Relaxed structures: Ta2VO6

Films of Ta2VO6 with (11-20) faces were cut to different thicknesses. Each has the bulk's composition, and bare surfaces. Indices refer to the conventional cell of the ordered crystal (P-31m). The in-plane lattice was held at the bulk's, and all atoms relaxed.

Ta2VO6 (P-31m), spin-polarized, relaxed in PBEsol (Quantum ESPRESSO):
{"group": "P-31m", "cell": {"a": 5.156, "c": 4.367}, "sites": [["O", "6k", 0, 0.3407, 0.2425], ["Ta", "2c", "1/3", "2/3", 0], ["V", "1b", 0, 0, 0.5]]}

The (11-20) surface of Ta2VO6 (P-31m), 5.2 Å film, spin-polarized, relaxed in r2SCAN (VASP):
18
Lattice="4.4666 0 0 0 9.0319 0 0 0 17.3338" pbc="T T F"
O 0.671 0 6.322
O 1.209 2.971 6.658
O 1.209 6.061 6.658
Ta 0.231 1.575 7.376
Ta 0.231 7.457 7.376
V 2.048 4.516 7.564
O 3.393 0 8.129
O 3.394 2.981 8.225
O 3.394 6.051 8.225
O 1.072 1.535 9.109
O 1.072 7.497 9.109
O 1.073 4.516 9.204
V 2.419 0 9.77
Ta 4.236 2.941 9.958
Ta 4.236 6.09 9.958
O 3.257 1.545 10.676
O 3.257 7.487 10.676
O 3.796 4.516 11.011

The (11-20) surface of Ta2VO6 (P-31m), 5.2 Å film, spin-polarized, relaxed in PBEsol (Quantum ESPRESSO):
18
Lattice="4.3671 0 0 0 8.9311 0 0 0 17.3338" pbc="T T F"
O 0.628 0 6.285
O 1.175 2.981 6.654
O 1.175 5.95 6.654
Ta 0.23 1.551 7.384
Ta 0.23 7.381 7.384
V 1.994 4.466 7.56
O 3.284 0 8.133
O 3.303 2.947 8.217
O 3.303 5.984 8.217
O 1.064 1.519 9.116
O 1.064 7.412 9.116
O 1.083 4.466 9.201
V 2.373 0 9.774
Ta 4.137 2.915 9.95
Ta 4.137 6.016 9.95
O 3.192 1.484 10.68
O 3.192 7.447 10.68
O 3.739 4.466 11.049

The (11-20) surface of Ta2VO6 (P-31m), 7.7 Å film, spin-polarized, relaxed in r2SCAN (VASP):
27
Lattice="4.4666 0 0 0 9.0319 0 0 0 19.9127" pbc="T T F"
O 0.736 0 6.388
O 1.221 2.948 6.654
O 1.221 6.084 6.654
Ta 0.236 1.557 7.446
V 2.181 4.516 7.403
Ta 0.236 7.475 7.446
O 3.425 0 8.186
O 3.473 2.948 8.234
O 3.473 6.084 8.234
O 1.119 1.53 9.081
O 1.21 4.516 9.083
O 1.119 7.502 9.081
V 2.233 0 9.956
Ta 0 3.185 9.956
Ta 0 5.847 9.956
O 3.348 1.53 10.832
O 3.256 4.516 10.829
O 3.348 7.502 10.832
O 1.042 0 11.727
O 0.994 2.948 11.679
O 0.994 6.084 11.679
Ta 4.23 1.557 12.466
V 2.285 4.516 12.51
Ta 4.23 7.475 12.466
O 3.245 2.948 13.258
O 3.245 6.084 13.258
O 3.73 0 13.524

The (11-20) surface of Ta2VO6 (P-31m), 7.7 Å film, spin-polarized, relaxed in PBEsol (Quantum ESPRESSO):
27
Lattice="4.3671 0 0 0 8.9311 0 0 0 19.9127" pbc="T T F"
O 0.63 0 6.339
O 1.208 2.938 6.661
O 1.208 5.993 6.661
Ta 0.211 1.545 7.444
V 2.129 4.466 7.426
Ta 0.211 7.386 7.444
O 3.316 0 8.241
O 3.365 2.936 8.22
O 3.365 5.995 8.22
O 1.107 1.5 9.086
O 1.193 4.466 9.061
O 1.107 7.431 9.086
V 2.184 0 9.956
Ta 0 3.128 9.956
Ta 0 5.804 9.956
O 3.26 1.5 10.827
O 3.26 7.431 10.827
O 3.174 4.466 10.852
O 1.051 0 11.672
O 1.002 2.936 11.692
O 1.002 5.995 11.692
Ta 4.156 1.545 12.469
V 2.238 4.466 12.487
Ta 4.156 7.386 12.469
O 3.159 2.938 13.252
O 3.159 5.993 13.252
O 3.737 0 13.573

The (11-20) surface of Ta2VO6 (P-31m), 10.3 Å film, spin-polarized, relaxed in r2SCAN (VASP):
36
Lattice="4.4666 0 0 0 9.0319 0 0 0 22.4916" pbc="T T F"
O 0.776 0 6.322
O 1.148 2.925 6.575
O 1.148 6.107 6.575
Ta 0.236 1.544 7.371
V 2.102 4.516 7.443
Ta 0.236 7.488 7.371
O 3.425 0 8.09
O 3.429 2.876 8.219
O 3.429 6.156 8.219
O 1.098 1.576 9.061
O 1.098 7.456 9.061
O 1.007 4.516 9.214
V 2.326 0 9.897
Ta 4.355 3.016 9.941
Ta 4.355 6.016 9.941
O 3.337 4.516 10.722
O 3.434 1.556 10.878
O 3.434 7.476 10.878
O 1.033 2.96 11.613
O 1.033 6.072 11.613
O 1.13 0 11.77
Ta 0.112 1.5 12.551
V 2.141 4.516 12.595
Ta 0.112 7.532 12.551
O 3.46 0 13.278
O 3.369 2.94 13.431
O 3.369 6.092 13.431
O 1.037 1.64 14.273
O 1.037 7.392 14.273
O 1.041 4.516 14.402
V 2.365 0 15.049
Ta 4.231 2.972 15.121
Ta 4.231 6.06 15.121
O 3.319 1.591 15.916
O 3.319 7.441 15.916
O 3.69 4.516 16.17

The (11-20) surface of Ta2VO6 (P-31m), 10.3 Å film, spin-polarized, relaxed in PBEsol (Quantum ESPRESSO):
36
Lattice="4.3671 0 0 0 8.9311 0 0 0 22.4916" pbc="T T F"
O 0.595 0 6.289
O 1.179 2.94 6.66
O 1.179 5.992 6.66
Ta 0.203 1.538 7.412
Ta 0.203 7.393 7.412
V 2.053 4.466 7.516
O 3.318 0 8.218
O 3.329 2.917 8.202
O 3.329 6.014 8.202
O 1.102 1.512 9.096
O 1.102 7.419 9.096
O 1.041 4.466 9.18
V 2.268 0 9.928
Ta 4.275 2.982 9.959
Ta 4.275 5.949 9.959
O 3.326 1.491 10.845
O 3.246 4.466 10.795
O 3.326 7.44 10.845
O 1.041 2.974 11.646
O 1.041 5.957 11.646
O 1.121 0 11.697
Ta 0.092 1.483 12.532
Ta 0.092 7.448 12.532
V 2.099 4.466 12.564
O 3.326 0 13.311
O 3.265 2.953 13.396
O 3.265 5.978 13.396
O 1.038 1.549 14.29
O 1.049 4.466 14.273
O 1.038 7.382 14.29
V 2.314 0 14.976
Ta 4.164 2.927 15.079
Ta 4.164 6.004 15.079
O 3.188 1.526 15.831
O 3.188 7.405 15.831
O 3.772 4.466 16.203
